Crystal record: Sc2IrNi3 (R-3m)

The starting structure is a calculated one from the Alexandria database (agm005842636).

We optimised the atoms and lattice with plane-wave r2SCAN in our DFT code, keeping the symmetry. For comparison we relaxed it with PBEsol (our DFT code).

Computing times, on virtual CPUs of a shared AMD EPYC server
Method | k-points | One run
r2SCAN (our DFT code) | 9×9×9 | 55 s on 1 CPU
PBEsol (our DFT code) | 9×9×9 | 30 s on 1 CPU
rSCAN (GPAW) | 9×9×9 | not given
HISS (our DFT code) | 7×7×7 | 64 s on 4 CPUs
HSE06 (our DFT code) | 7×7×7 | 58 s on 4 CPUs
PBEsol+DMFT (w2dynamics) | 12×12×12 | not given
One run is the wall time to compute the 6-atom cell from scratch, at fixed geometry with those k-points, plus any analysis of its bands, orbitals and charges, which differs between methods. DMFT's k-points and times are for primitive cells, which can have fewer atoms, and one run covers its bands and all the iterations of its loop.

The properties listed below are for a state with no moment on Ni. The plasma energy is the unscreened one, from the bands' slopes on the Fermi surface, which was sampled on a fine grid of its own, and not on the k-mesh. It is not the plasmon's energy, which is shifted by transitions between bands. Among metals that have been measured, Drude fits to optical data mostly come within 10% of such values for simple and noble metals. They are up to about 40% lower for transition metals and their compounds, and lower still for strongly correlated ones. The mean over directions is a root mean square. Spin-orbit coupling can matter with Ir: in tests on metals with 5d elements, it lowered the plasma energy by 5% typically and 17% at most. The resistivity is only the part that phonons cause in a perfect, ordered crystal, by the Boltzmann equation with harmonic phonons and no thermal expansion. In tests, half of 74 compounds measured 1.1 to 2 times r2SCAN's value, or 1.2 to 2.1 times PBEsol's, in part from their defects. A quarter measured more, carbides often several times as much, and a few about a third less than was computed. Spin-orbit coupling is left out, and can matter with Ir: in tests with Ta, W, Re, Ir and Pt, leaving it out put the resistivity 4 to 36% low. The mean over directions is the inverse of the mean conductivity, and is near a polycrystal's value.

The crystal is trigonal (R-3m). Its primitive cell in extended XYZ format, in Å:
6
Lattice="2.4178 1.3959 4.1974 -2.4178 1.3959 4.1974 0 -2.7919 4.1974" pbc="T T T"
Sc 0 0 4.753
Sc 0 0 7.839
Ni 0 -1.396 2.099
Ni 1.209 0.698 2.099
Ni -1.209 0.698 2.099
Ir 0 0 0

At 0 K, r2SCAN finds no imaginary vibration in a supercell of 162 atoms.

Formation energy (eV/atom): r2SCAN gives −0.639, PBEsol gives −0.636
Volume per atom (Å³): r2SCAN gives 14.17, PBEsol gives 13.94
Resistivity from phonons at 300 K (mean over directions), in μΩ cm: r2SCAN gives 31.4, PBEsol gives 34.5
Drude plasma energy (mean over directions), in eV: r2SCAN gives 3.88, PBEsol gives 3.79

It has no band gap in r2SCAN. It has none in HISS or HSE06 either. SOGGA11 in the program VASP disagrees on the volume per atom, giving 15.17 Å³. Dynamical mean-field theory (PBEsol+DMFT in w2dynamics; U = 8.5 eV and J = 0.93 eV on Ni d) describes the paramagnet at 600 K. Such results depend on U and J. The paramagnet is a Fermi liquid. It has a mass enhancement of 1.3 and no large unscreened d moment.